Relaxed structures: TiVSn2S8

One point defect at a time was put into TiVSn2S8: Ti interstitial; V interstitial; Sn interstitial. The perfect cell has 24 atoms. Its lattice was held, and the atoms relaxed.

TiVSn2S8 (C2/m), spin-polarized, relaxed in r2SCAN:
{"group": "C2/m", "cell": {"a": 12.369, "b": 7.363, "c": 6.915, "beta": 123.95}, "sites": [["S", "4i", 0.2368, 0.5, 0.2395], ["S", "4i", 0.2425, 0.5, 0.7366], ["S", "8j", 0.0026, 0.2711, 0.2489], ["Sn", "4e", 0.25, 0.25, 0], ["Ti", "2d", 0, 0.5, 0.5], ["V", "2b", 0, 0.5, 0]]}

A neutral Ti interstitial in TiVSn2S8 (C2/m), 24-atom cell, spin-polarized, relaxed in r2SCAN:
{"group": "C2/m", "cell": {"a": 12.377, "b": 7.363, "c": 12.369, "beta": 112.05}, "sites": [["S", "4i", 0.1134, 0.5, 0.8776], ["S", "4i", 0.1155, 0, 0.3757], ["S", "4i", 0.1185, 0, 0.8739], ["S", "4i", 0.1306, 0.5, 0.3676], ["S", "8j", 0.1249, 0.233, 0.6265], ["S", "8j", 0.1249, 0.2551, 0.1237], ["Sn", "4e", 0.25, 0.25, 0], ["Sn", "4f", 0.25, 0.25, 0.5], ["Ti", "2a", 0, 0, 0], ["Ti", "2b", 0, 0.5, 0], ["Ti", "2c", 0, 0, 0.5], ["V", "4i", 0.2424, 0, 0.7384]]}

A neutral Ti interstitial in TiVSn2S8 (C2/m), 24-atom cell, spin-polarized, relaxed in PBEsol:
{"group": "C2/m", "cell": {"a": 12.191, "b": 7.428, "c": 12.155, "beta": 113.87}, "sites": [["S", "4i", 0.108, 0.5, 0.8743], ["S", "4i", 0.1096, 0, 0.8688], ["S", "4i", 0.1116, 0, 0.3725], ["S", "4i", 0.1292, 0.5, 0.3561], ["S", "8j", 0.1242, 0.2328, 0.6294], ["S", "8j", 0.1258, 0.2542, 0.1264], ["Sn", "4e", 0.25, 0.25, 0], ["Sn", "4f", 0.25, 0.25, 0.5], ["Ti", "2a", 0, 0, 0], ["Ti", "2b", 0, 0.5, 0], ["Ti", "2c", 0, 0, 0.5], ["V", "4i", 0.2412, 0, 0.7389]]}

A neutral V interstitial in TiVSn2S8 (C2/m), 24-atom cell, spin-polarized, relaxed in r2SCAN:
{"group": "C2/m", "cell": {"a": 12.377, "b": 7.363, "c": 12.369, "beta": 112.05}, "sites": [["S", "4i", 0.1129, 0.5, 0.8763], ["S", "4i", 0.1155, 0, 0.3756], ["S", "4i", 0.1212, 0, 0.8753], ["S", "4i", 0.1307, 0.5, 0.3679], ["S", "8j", 0.125, 0.2319, 0.6267], ["S", "8j", 0.1259, 0.2589, 0.1237], ["Sn", "4e", 0.25, 0.25, 0], ["Sn", "4f", 0.25, 0.25, 0.5], ["Ti", "2b", 0, 0.5, 0], ["Ti", "2c", 0, 0, 0.5], ["V", "2a", 0, 0, 0], ["V", "4i", 0.2433, 0, 0.7398]]}

A neutral V interstitial in TiVSn2S8 (C2/m), 24-atom cell, spin-polarized, relaxed in PBEsol:
{"group": "C2/m", "cell": {"a": 12.191, "b": 7.428, "c": 12.155, "beta": 113.87}, "sites": [["S", "4i", 0.1079, 0.5, 0.873], ["S", "4i", 0.1119, 0, 0.3722], ["S", "4i", 0.1134, 0, 0.8705], ["S", "4i", 0.1295, 0.5, 0.3563], ["S", "8j", 0.1237, 0.233, 0.6293], ["S", "8j", 0.1258, 0.256, 0.1252], ["Sn", "4e", 0.25, 0.25, 0], ["Sn", "4f", 0.25, 0.25, 0.5], ["Ti", "2b", 0, 0.5, 0], ["Ti", "2c", 0, 0, 0.5], ["V", "2a", 0, 0, 0], ["V", "4i", 0.2401, 0, 0.7373]]}

A neutral Sn interstitial in TiVSn2S8 (C2/m), 24-atom cell, spin-polarized, relaxed in r2SCAN:
{"group": "C2/m", "cell": {"a": 12.377, "b": 7.363, "c": 12.369, "beta": 112.05}, "sites": [["S", "4i", 0.1153, 0, 0.3752], ["S", "4i", 0.1155, 0.5, 0.8762], ["S", "4i", 0.1283, 0, 0.8652], ["S", "4i", 0.1299, 0.5, 0.3686], ["S", "8j", 0.1243, 0.234, 0.6249], ["S", "8j", 0.1276, 0.2689, 0.127], ["Sn", "2a", 0, 0, 0], ["Sn", "4e", 0.25, 0.25, 0], ["Sn", "4f", 0.25, 0.25, 0.5], ["Ti", "2b", 0, 0.5, 0], ["Ti", "2c", 0, 0, 0.5], ["V", "4i", 0.2413, 0, 0.7351]]}

A neutral Sn interstitial in TiVSn2S8 (C2/m), 24-atom cell, spin-polarized, relaxed in PBEsol:
{"group": "C2/m", "cell": {"a": 12.191, "b": 7.428, "c": 12.155, "beta": 113.87}, "sites": [["S", "4i", 0.1093, 0.5, 0.8721], ["S", "4i", 0.1115, 0, 0.3716], ["S", "4i", 0.1253, 0, 0.8578], ["S", "4i", 0.1274, 0.5, 0.357], ["S", "8j", 0.1222, 0.2362, 0.627], ["S", "8j", 0.1309, 0.2712, 0.1314], ["Sn", "2a", 0, 0, 0], ["Sn", "4e", 0.25, 0.25, 0], ["Sn", "4f", 0.25, 0.25, 0.5], ["Ti", "2b", 0, 0.5, 0], ["Ti", "2c", 0, 0, 0.5], ["V", "4i", 0.2369, 0, 0.7294]]}
